Crystal record: WHfTi2O8 (P2)

WHfTi2O8 was built from WTi3O8 (C222; itself made from TiO2 by substitution) by replacing 33.3% of the Ti by Hf in an ordered pattern.

PBEsol: plane-wave DFT (VASP), gave the structure
MACE-MPA-0: machine-learned potential, relaxed for itself
r2SCAN: meta-GGA DFT (VASP), at the PBEsol geometry

Computing times, on virtual CPUs of a shared server
Method | k-points | One run
PBEsol (VASP) | 7×7×6 | 3.2 min on 12 CPUs
r2SCAN (VASP) | 7×7×6 | 6.3 min on 16 CPUs
MACE-MPA-0 | n/a | under 1 s on 1 CPU
One run is the wall time to compute the 12-atom cell from scratch, at fixed geometry with those k-points, plus any analysis of its bands, orbitals and charges, which differs between methods.

PBEsol often misses the gap of magnetic compounds like this one. The density of states is a broadened average over interpolated bands, and can be 20% or more from the value at the Fermi level itself. The spins were started parallel, and another order may lie lower.

The crystal is monoclinic (P2). Its primitive cell in POSCAR format:
WHfTi2O8
1.0
0 -2.7264 -4.9253
0 -2.7466 4.9349
-5.4787 0 0
O Hf Ti W
8 1 2 1
Direct
0.7944 0.1984 0.4898
0.7876 0.716 0.7513
0.2056 0.8016 0.4898
0.2124 0.284 0.7513
0.3044 0.7069 0.0038
0.2898 0.2081 0.2542
0.6956 0.2931 0.0038
0.7102 0.7919 0.2542
0 0.5 0.7542
0.5 0 0.2408
0.5 0.5 0.007
0 0 0.4999

Property | Method and value
Formation energy (eV/atom) | PBEsol gives −2.900
Spin moment per atom (μB) | PBEsol gives 0.12, r2SCAN gives 0.15
Volume per atom (Å³) | PBEsol gives 12.32, MACE-MPA-0 gives 12.89
Bulk modulus (GPa) | MACE-MPA-0 gives 151
Density of states within 0.4 eV of E_F (states/eV per atom) | PBEsol gives 0.46, r2SCAN gives 0.35

It has no band gap in PBEsol, and the states at the Fermi level are mainly Ti d and W d.

At 0 K, MACE-MPA-0 finds no imaginary vibration at the zone centre. Its PBEsol energy of mixing from WTi3O8 and WHf3O8 in the C222 structure is −8 meV/atom.